Relaxed structures: Ir3CoCu2Al6

The amount of Ru in Ir3CoCu2Al6 was varied, by putting it in place of one Ir atom (next to 8 Al, 4 Cu and 2 Ir) in cells of 36 and 24 atoms. In each cell the atoms and the lattice relaxed.

Ir3CoCu2Al6 (Amm2), relaxed in PBEsol:
{"group": "Amm2", "cell": {"a": 5.889, "b": 4.182, "c": 12.568}, "sites": [["Al", "4c", 0.248, 0, 0.5057], ["Al", "4c", 0.2524, 0, 0.1657], ["Al", "4c", 0.2532, 0, 0.8291], ["Co", "2b", 0.5, 0, 0.6666], ["Cu", "2a", 0, 0, 0.6702], ["Cu", "2a", 0, 0, 0.9935], ["Ir", "2a", 0, 0, 0.3346], ["Ir", "2b", 0.5, 0, 0.0007], ["Ir", "2b", 0.5, 0, 0.3333]]}

Ir3CoCu2Al6 (Amm2), relaxed in r2SCAN:
{"group": "Amm2", "cell": {"a": 5.909, "b": 4.182, "c": 12.569}, "sites": [["Al", "4c", 0.2483, 0, 0.5052], ["Al", "4c", 0.2521, 0, 0.1658], ["Al", "4c", 0.2528, 0, 0.8295], ["Co", "2b", 0.5, 0, 0.6666], ["Cu", "2a", 0, 0, 0.6697], ["Cu", "2a", 0, 0, 0.9946], ["Ir", "2a", 0, 0, 0.3344], ["Ir", "2b", 0.5, 0, 0.0012], ["Ir", "2b", 0.5, 0, 0.3326]]}

Ru substituting for Ir (next to 8 Al, 4 Cu and 2 Ir) in Ir3CoCu2Al6 (Amm2), 16.7% Ru, relaxed in PBEsol:
24
Lattice="0 -2.0846 -6.2776 -5.9082 4.1656 0.0012 5.9082 4.1656 0.0012" pbc="T T T"
Cu 0 2.091 -6.183
Cu 0 6.237 -6.189
Ir 0 -0.002 -4.204
Ir -2.975 4.164 -4.183
Ru 0 4.164 -4.191
Ir 2.975 4.164 -4.183
Al -4.416 2.064 -4.139
Al -1.493 2.099 -4.129
Al 1.493 2.099 -4.129
Al 4.416 2.064 -4.139
Co -2.963 2.082 -2.075
Cu 0 2.095 -2.141
Co 2.963 2.082 -2.075
Al -4.42 4.166 -2.081
Al -1.49 4.164 -2.102
Al 1.49 4.164 -2.102
Al 4.42 4.166 -2.081
Cu 0 6.236 -2.143
Al -1.464 2.078 -0.068
Al 1.464 2.078 -0.068
Ir -2.941 4.166 -0.025
Ir 2.941 4.166 -0.025
Al -1.46 6.253 -0.043
Al 1.46 6.253 -0.043

Ru substituting for Ir (next to 8 Al, 4 Cu and 2 Ir) in Ir3CoCu2Al6 (Amm2), 16.7% Ru, relaxed in r2SCAN:
24
Lattice="0 -2.0846 -6.2779 -5.9309 4.1638 0.0018 5.9309 4.1638 0.0018" pbc="T T T"
Cu 0 2.091 -6.195
Cu 0 6.232 -6.201
Ir 0 -0.002 -4.201
Ir -2.985 4.162 -4.174
Ru 0 4.162 -4.187
Ir 2.985 4.162 -4.174
Al -4.435 2.063 -4.144
Al -1.496 2.096 -4.134
Al 1.496 2.096 -4.134
Al 4.435 2.063 -4.144
Co -2.974 2.081 -2.077
Cu 0 2.094 -2.135
Co 2.974 2.081 -2.077
Al -4.439 4.164 -2.08
Al -1.495 4.161 -2.101
Al 1.495 4.161 -2.101
Al 4.439 4.164 -2.08
Cu 0 6.232 -2.136
Al -1.471 2.077 -0.062
Al 1.471 2.077 -0.062
Ir -2.953 4.164 -0.031
Ir 2.953 4.164 -0.031
Al -1.468 6.251 -0.036
Al 1.468 6.251 -0.036
